Relaxed structures: In2AlP2Sb

Films of In2AlP2Sb with (11-20) faces were cut to different thicknesses. Each has the bulk's composition, and bare surfaces. Indices refer to the conventional cell of the ordered crystal (P-3m1). The in-plane lattice was held at the bulk's, and all atoms relaxed.

The (11-20) surface of In2AlP2Sb (P-3m1), 3.8 Å film, relaxed in r2SCAN (VASP):
12
Lattice="10.2014 0 0 0 6.6169 0 0 0 14.8901" pbc="T T F"
Sb 5.101 3.308 6.025
P 8.742 1.298 6.467
P 1.46 5.319 6.467
In 3.217 0.884 6.96
In 6.985 5.733 6.96
Al 0 3.308 7.156
Al 0 0 7.734
In 6.985 2.424 7.93
In 3.217 4.193 7.93
P 1.46 2.01 8.423
P 8.742 4.607 8.423
Sb 5.101 0 8.866

The (11-20) surface of In2AlP2Sb (P-3m1), 3.8 Å film, relaxed in PBEsol (VASP):
12
Lattice="10.2331 0 0 0 6.5513 0 0 0 14.8901" pbc="T T F"
Sb 5.117 3.276 6.061
P 8.76 1.289 6.457
P 1.473 5.263 6.457
In 3.216 0.874 6.933
In 7.017 5.678 6.933
Al 0 3.276 7.148
Al 0 0 7.742
In 7.017 2.402 7.957
In 3.216 4.149 7.957
P 1.473 1.987 8.433
P 8.76 4.564 8.433
Sb 5.117 0 8.829

The (11-20) surface of In2AlP2Sb (P-3m1), 5.7 Å film, relaxed in r2SCAN (VASP):
18
Lattice="10.2014 0 0 0 6.6169 0 0 0 16.7803" pbc="T T F"
In 2.861 0.908 6.265
In 7.341 5.709 6.265
P 8.997 1.269 6.465
P 1.204 5.348 6.465
Al 0 3.308 6.926
Sb 5.101 3.308 6.968
Al 0 0 8.39
Sb 5.101 0 8.39
P 1.461 2.035 8.39
In 7.521 2.136 8.39
In 2.68 4.481 8.39
P 8.74 4.581 8.39
Sb 5.101 3.308 9.813
Al 0 3.308 9.854
P 8.997 1.269 10.315
P 1.204 5.348 10.315
In 2.861 0.908 10.515
In 7.341 5.709 10.515

The (11-20) surface of In2AlP2Sb (P-3m1), 5.7 Å film, relaxed in PBEsol (VASP):
18
Lattice="10.2331 0 0 0 6.5513 0 0 0 16.7803" pbc="T T F"
In 2.882 0.926 6.324
In 7.351 5.626 6.324
P 9.057 1.211 6.45
P 1.176 5.341 6.45
Al 0 3.276 6.903
Sb 5.117 3.276 6.985
Al 0 0 8.39
Sb 5.117 0 8.39
P 1.463 2.019 8.39
In 7.569 2.071 8.39
In 2.664 4.48 8.39
P 8.77 4.532 8.39
Sb 5.117 3.276 9.795
Al 0 3.276 9.877
P 9.057 1.211 10.331
P 1.176 5.341 10.331
In 2.882 0.926 10.456
In 7.351 5.626 10.456

The (11-20) surface of In2AlP2Sb (P-3m1), 7.6 Å film, relaxed in r2SCAN (VASP):
24
Lattice="10.2014 0 0 0 6.6169 0 0 0 18.6704" pbc="T T F"
In 3.052 1.639 6.034
P 8.934 1.653 5.995
P 1.268 4.964 5.995
In 7.149 4.978 6.034
Al 0 0 7.144
Al 0 3.308 7.14
Sb 5.101 0 7.899
Sb 5.101 3.308 7.892
In 7.639 1.66 8.142
In 2.562 4.957 8.142
P 1.398 1.655 8.227
P 8.803 4.962 8.227
P 8.803 1.653 10.443
P 1.398 4.963 10.443
In 2.562 1.649 10.528
In 7.639 4.968 10.528
Sb 5.101 0 10.778
Sb 5.101 3.308 10.771
Al 0 0 11.53
Al 0 3.308 11.526
In 7.149 1.669 12.636
In 3.052 4.948 12.636
P 1.268 1.656 12.675
P 8.934 4.961 12.675

The (11-20) surface of In2AlP2Sb (P-3m1), 7.6 Å film, relaxed in PBEsol (VASP):
24
Lattice="10.2331 0 0 0 6.5513 0 0 0 18.6704" pbc="T T F"
P 8.971 1.634 5.971
P 1.262 4.918 5.971
In 3.016 1.611 6.109
In 7.217 4.94 6.109
Al 0 0 7.173
Al 0 3.276 7.164
Sb 5.117 0 7.905
Sb 5.117 3.276 7.89
In 7.658 1.648 8.106
In 2.575 4.903 8.106
P 1.378 1.641 8.296
P 8.855 4.911 8.296
P 8.855 1.635 10.374
P 1.378 4.916 10.374
In 2.575 1.628 10.564
In 7.658 4.924 10.564
Sb 5.117 0 10.78
Sb 5.117 3.276 10.765
Al 0 0 11.506
Al 0 3.276 11.497
In 7.217 1.665 12.562
In 3.016 4.887 12.562
P 1.262 1.642 12.699
P 8.971 4.909 12.699
